Relaxed structures: RhPtNi2Ge2

The amount of Al in RhPtNi2Ge2 was varied, by putting it in place of one Ge atom (next to 4 Ni, 4 Pt and 1 Rh) in cells of 24 and 12 atoms. In each cell the atoms and the lattice relaxed.

Al substituting for Ge (next to 4 Ni, 4 Pt and 1 Rh) in RhPtNi2Ge2 (P4mm), 12.5% Al, relaxed in r2SCAN (VASP):
{"group": "I4mm", "cell": {"a": 7.151, "c": 12.411}, "sites": [["Al", "2a", 0, 0, 0.1291], ["Ge", "2a", 0, 0, 0.6266], ["Ge", "4b", 0, 0.5, 0.1254], ["Ge", "8c", 0.2498, 0.2498, 0.3748], ["Ni", "8d", 0, 0.2499, 0.5005], ["Ni", "8d", 0, 0.2501, 0.9992], ["Pt", "8c", 0.2461, 0.2461, 0.1773], ["Rh", "2a", 0, 0, 0.3255], ["Rh", "2a", 0, 0, 0.8217], ["Rh", "4b", 0, 0.5, 0.3204]]}

Al substituting for Ge (next to 4 Ni, 4 Pt and 1 Rh) in RhPtNi2Ge2 (P4mm), 12.5% Al, relaxed in PBEsol (VASP):
{"group": "I4mm", "cell": {"a": 7.113, "c": 12.399}, "sites": [["Al", "2a", 0, 0, 0.1293], ["Ge", "2a", 0, 0, 0.6268], ["Ge", "4b", 0, 0.5, 0.1256], ["Ge", "8c", 0.2499, 0.2499, 0.3745], ["Ni", "8d", 0, 0.2499, 0.5004], ["Ni", "8d", 0, 0.2501, 0.9992], ["Pt", "8c", 0.247, 0.247, 0.1774], ["Rh", "2a", 0, 0, 0.3255], ["Rh", "2a", 0, 0, 0.8218], ["Rh", "4b", 0, 0.5, 0.3204]]}

Al substituting for Ge (next to 4 Ni, 4 Pt and 1 Rh) in RhPtNi2Ge2 (P4mm), 25% Al, relaxed in r2SCAN (VASP):
12
Lattice="-3.5672 -3.5672 0 -3.5672 3.5672 0 3.5672 0 -6.2148" pbc="T T T"
Ni 0 -1.792 -6.211
Ni -1.792 0 -6.211
Ni 1.792 0 -6.211
Ni 0 1.792 -6.211
Ge -1.784 -1.784 -4.654
Ge -1.784 1.784 -4.654
Rh -3.567 0 -3.983
Rh 0 0 -4.04
Pt -1.784 -1.784 -2.192
Pt -1.784 1.784 -2.192
Ge -3.567 0 -1.551
Al 0 0 -1.618

Al substituting for Ge (next to 4 Ni, 4 Pt and 1 Rh) in RhPtNi2Ge2 (P4mm), 25% Al, relaxed in PBEsol (VASP):
12
Lattice="-3.5505 -3.5505 0 -3.5505 3.5505 0 3.5505 0 -6.2059" pbc="T T T"
Ni 0 -1.783 -6.202
Ni -1.783 0 -6.202
Ni 1.783 0 -6.202
Ni 0 1.783 -6.202
Ge -1.775 -1.775 -4.643
Ge -1.775 1.775 -4.643
Rh -3.551 0 -3.977
Rh 0 0 -4.039
Pt -1.775 -1.775 -2.19
Pt -1.775 1.775 -2.19
Ge -3.551 0 -1.551
Al 0 0 -1.619
